Relaxed structures: TaWS4

In TaWS4, every Ta atom was replaced by V, Nb, Mo or Re. Each began in the structure of TaWS4, and the atoms and the lattice relaxed within its symmetry.

ReWS4 (P-6m2), held on the lattice of TaWS4, spin-polarized, relaxed in PBE+D3(BJ) (VASP):
{"group": "P-6m2", "cell": {"a": 3.226, "c": 12.031}, "sites": [["Re", "1b", 0, 0, 0.5], ["S", "2g", 0, 0, 0.1291], ["S", "2i", "2/3", "1/3", 0.3755], ["W", "1e", "2/3", "1/3", 0]]}
